Relaxed structures: InSe

In InSe, one Se atom in 14 (site 1 of 2) was replaced by Be, B or V. All runs used one cell of 28 atoms, in which the atoms and the lattice relaxed.

Be substituting for Se (site 1 of 2) in InSe (R3m), 1 in 14, spin-polarized, relaxed in r2SCAN+D3(BJ):
{"group": "R3", "cell": {"a": 10.697, "c": 25.077}, "sites": [["Be", "3a", 0, 0, 0.0195], ["In", "3a", 0, 0, 0.7128], ["In", "3a", 0, 0, 0.8236], ["In", "9b", 0.0444, 0.2379, 0.3796], ["In", "9b", 0.0479, 0.2388, 0.4906], ["In", "9b", 0.1403, 0.7161, 0.7101], ["In", "9b", 0.1411, 0.7163, 0.8226], ["Se", "3a", 0, 0, 0.2039], ["Se", "9b", 0.0439, 0.2344, 0.6618], ["Se", "9b", 0.0466, 0.2362, 0.8745], ["Se", "9b", 0.1428, 0.7144, 0.2066], ["Se", "9b", 0.143, 0.7101, 0.9959]]}

Be substituting for Se (site 1 of 2) in InSe (R3m), 1 in 14, spin-polarized, relaxed in rVV10:
{"group": "R3", "cell": {"a": 10.963, "c": 24.734}, "sites": [["Be", "3a", 0, 0, 0.9871], ["In", "3a", 0, 0, 0.1737], ["In", "3a", 0, 0, 0.288], ["In", "9b", 0.0479, 0.8123, 0.9603], ["In", "9b", 0.0493, 0.8091, 0.8435], ["In", "9b", 0.1403, 0.4287, 0.2882], ["In", "9b", 0.143, 0.4277, 0.1736], ["Se", "3a", 0, 0, 0.7923], ["Se", "9b", 0.0437, 0.8103, 0.6729], ["Se", "9b", 0.0484, 0.8091, 0.457], ["Se", "9b", 0.143, 0.4329, 0.0069], ["Se", "9b", 0.1438, 0.4297, 0.7888]]}

B substituting for Se (site 1 of 2) in InSe (R3m), 1 in 14, relaxed in r2SCAN+D3(BJ):
{"group": "R3", "cell": {"a": 10.718, "c": 24.556}, "sites": [["B", "3a", 0, 0, 0.0202], ["In", "3a", 0, 0, 0.7133], ["In", "3a", 0, 0, 0.8266], ["In", "9b", 0.0464, 0.2382, 0.379], ["In", "9b", 0.0482, 0.2386, 0.4926], ["In", "9b", 0.1439, 0.7153, 0.8206], ["In", "9b", 0.1554, 0.7113, 0.705], ["Se", "3a", 0, 0, 0.2064], ["Se", "9b", 0.0455, 0.235, 0.6628], ["Se", "9b", 0.0492, 0.2393, 0.8756], ["Se", "9b", 0.1412, 0.7151, 0.2078], ["Se", "9b", 0.1429, 0.7119, 0.9962]]}

B substituting for Se (site 1 of 2) in InSe (R3m), 1 in 14, relaxed in rVV10:
{"group": "R3", "cell": {"a": 10.938, "c": 24.505}, "sites": [["B", "3a", 0, 0, 0.9834], ["In", "3a", 0, 0, 0.1712], ["In", "3a", 0, 0, 0.2866], ["In", "9b", 0.0447, 0.824, 0.9644], ["In", "9b", 0.0493, 0.8119, 0.8461], ["In", "9b", 0.1418, 0.4279, 0.2882], ["In", "9b", 0.1429, 0.4274, 0.1723], ["Se", "3a", 0, 0, 0.7912], ["Se", "9b", 0.0457, 0.8104, 0.6724], ["Se", "9b", 0.049, 0.8075, 0.4567], ["Se", "9b", 0.1435, 0.4271, 0.7881], ["Se", "9b", 0.1442, 0.4327, 0.0059]]}

V substituting for Se (site 1 of 2) in InSe (R3m), 1 in 14, spin-polarized, relaxed in r2SCAN+D3(BJ):
{"group": "R3", "cell": {"a": 10.605, "c": 24.515}, "sites": [["In", "3a", 0, 0, 0.7059], ["In", "3a", 0, 0, 0.8174], ["In", "9b", 0.0532, 0.2431, 0.3836], ["In", "9b", 0.0559, 0.2429, 0.4968], ["In", "9b", 0.1471, 0.7116, 0.8236], ["In", "9b", 0.1702, 0.7091, 0.7079], ["Se", "3a", 0, 0, 0.2141], ["Se", "9b", 0.049, 0.2444, 0.6618], ["Se", "9b", 0.0508, 0.2273, 0.8788], ["Se", "9b", 0.1434, 0.7222, 0.2121], ["Se", "9b", 0.1453, 0.7188, 0.0007], ["V", "3a", 0, 0, 0.952]]}

V substituting for Se (site 1 of 2) in InSe (R3m), 1 in 14, spin-polarized, relaxed in rVV10 (doubtful):
{"group": "R3", "cell": {"a": 10.911, "c": 24.305}, "sites": [["In", "3a", 0, 0, 0.1844], ["In", "3a", 0, 0, 0.2992], ["In", "9b", 0.0391, 0.8401, 0.9643], ["In", "9b", 0.042, 0.8136, 0.844], ["In", "9b", 0.1435, 0.4242, 0.2823], ["In", "9b", 0.1487, 0.4233, 0.1659], ["Se", "3a", 0, 0, 0.7837], ["Se", "9b", 0.0507, 0.8143, 0.6663], ["Se", "9b", 0.0585, 0.8103, 0.4509], ["Se", "9b", 0.1355, 0.4219, 0.0061], ["Se", "9b", 0.1616, 0.4437, 0.7842], ["V", "3a", 0, 0, 0.055]]}
